Relaxed structures: NaTmSe2

In NaTmSe2, every Na atom was replaced by Li, K, Rb or Ag. Each began in the structure of NaTmSe2, and the atoms and the lattice relaxed within its symmetry.

AgTmSe2 (R-3m), held on the lattice of NaTmSe2, spin-polarized, relaxed in PBEsol (VASP):
{"group": "R-3m", "cell": {"a": 4.073, "c": 20.566}, "sites": [["Ag", "3a", 0, 0, 0], ["Se", "6c", 0, 0, 0.2491], ["Tm", "3b", 0, 0, 0.5]]}
